Relaxed structures: MnGaGe

Films of MnGaGe with (100) faces were cut to different thicknesses. Each has the bulk's composition, and bare surfaces. Indices refer to the conventional cell of the ordered crystal (P4/nmm). The in-plane lattice was held at the bulk's, and all atoms relaxed.

The (100) surface of MnGaGe (P4/nmm), 3.9 Å film, spin-polarized, relaxed in PBE (GPAW):
6
Lattice="3.9428 0 0 0 5.8733 0 0 0 14.9721" pbc="T T F"
Ge 0 1.461 6.144
Mn 1.971 5.848 6.563
Ga 0 3.969 6.738
Ga 1.971 1.904 8.234
Mn 0 0.025 8.409
Ge 1.971 4.413 8.828

The (100) surface of MnGaGe (P4/nmm), 5.9 Å film, spin-polarized, relaxed in PBE (GPAW):
9
Lattice="3.9428 0 0 0 5.8733 0 0 0 16.9442" pbc="T T F"
Ge 0 1.492 6.25
Ga 0 4.164 6.349
Mn 1.971 0.041 6.588
Mn 0 0.052 8.472
Ga 1.971 1.806 8.472
Ge 1.971 4.26 8.472
Mn 1.971 0.041 10.356
Ga 0 4.164 10.596
Ge 0 1.492 10.694

The (100) surface of MnGaGe (P4/nmm), 7.9 Å film, spin-polarized, relaxed in PBE (GPAW):
12
Lattice="3.9428 0 0 0 5.8733 0 0 0 18.9163" pbc="T T F"
Ge 0 1.426 6.267
Ga 0 4.135 6.321
Mn 1.971 5.858 6.599
Ga 1.971 1.755 8.387
Ge 1.971 4.219 8.441
Mn 0 5.863 8.558
Mn 1.971 0.01 10.359
Ge 0 1.655 10.475
Ga 0 4.119 10.53
Mn 0 0.015 12.317
Ga 1.971 1.738 12.595
Ge 1.971 4.447 12.649

The (100) surface of MnGaGe (P4/nmm), 9.9 Å film, spin-polarized, relaxed in PBE (GPAW):
15
Lattice="3.9428 0 0 0 5.8733 0 0 0 20.8883" pbc="T T F"
Ge 0 1.459 6.284
Ga 0 4.182 6.288
Mn 1.971 0.023 6.62
Ga 1.971 1.774 8.403
Ge 1.971 4.253 8.438
Mn 0 0.017 8.575
Mn 1.971 0.032 10.444
Ge 0 1.666 10.444
Ga 0 4.142 10.444
Mn 0 0.017 12.313
Ga 1.971 1.774 12.485
Ge 1.971 4.253 12.45
Mn 1.971 0.023 14.269
Ge 0 1.459 14.604
Ga 0 4.182 14.6
